Cubic Sr3MgN from first principles

The starting structure is a calculated one from the Alexandria database (agm002536487).

How was it computed?
Our DFT code relaxed the cell in r2SCAN, with our DFT code's soft PAW datasets, plane waves to 500 eV, Gaussian smearing of 0.1 eV. A copy was also relaxed with the hybrid HSE06 (our DFT code).

Computing times, on virtual CPUs of a shared Intel Xeon server
Method | k-points | One run
r2SCAN (our DFT code) | 7×7×7 | 26 s on 1 CPU
r2SCAN+D3(BJ) (VASP) | 7×7×7 | not given
HSE06 (our DFT code) | 6×6×6 | 73 s on 2 CPUs
HSE12+SOC (our DFT code) | 6×6×6 | 3.2 min on 8 CPUs
One run is the wall time to compute the 5-atom cell from scratch, at fixed geometry with those k-points, plus any analysis of its bands, orbitals and charges, which differs between methods.

The plasma energy is the unscreened one, from the bands' slopes on the Fermi surface, which was sampled on a fine grid of its own, and not on the k-mesh. It is not the plasmon's energy, which is shifted by transitions between bands. Among metals that have been measured, Drude fits to optical data mostly come within 10% of such values for simple and noble metals. They are up to about 40% lower for transition metals and their compounds, and lower still for strongly correlated ones. The resistivity is only the part that phonons cause in a perfect, ordered crystal, by the Boltzmann equation with harmonic phonons and no thermal expansion. In tests, half of 74 compounds measured 1.1 to 2 times r2SCAN's value, or 1.2 to 2.1 times PBEsol's, in part from their defects. A quarter measured more, carbides often several times as much, and a few about a third less than was computed. HSE06 tends to make a metal's bands too wide and its moments too large, so a GGA is often nearer to measurement.

Where are the atoms?
The crystal is cubic (Pm-3m). Its primitive cell in JSON:
{"lattice_angstrom": [[5.3593, 0.0, 0.0], [0.0, 5.3593, 0.0], [0.0, 0.0, 5.3593]], "species": ["N", "Mg", "Sr", "Sr", "Sr"], "fractional": [[0.5, 0.5, 0.5], [0.0, 0.0, 0.0], [0.0, 0.5, 0.5], [0.5, 0.0, 0.5], [0.5, 0.5, 0.0]]}

What does the calculation predict?
Method | Formation energy (eV/atom) | Volume per atom (Å³) | Resistivity from phonons at 300 K (mean over directions), in μΩ cm | Drude plasma energy (mean over directions), in eV
r2SCAN | −0.361 | 30.79 | 29.6 | 3.06
HSE06 | −0.245 | 30.81 | n/a | n/a

It has no band gap in r2SCAN, and the states at the Fermi level are mainly Sr s, Sr d and Mg p. It has none in HSE06 or HSE12+SOC either.

What is known of its stability?
At 0 K, r2SCAN finds no imaginary vibration in a supercell of 40 atoms.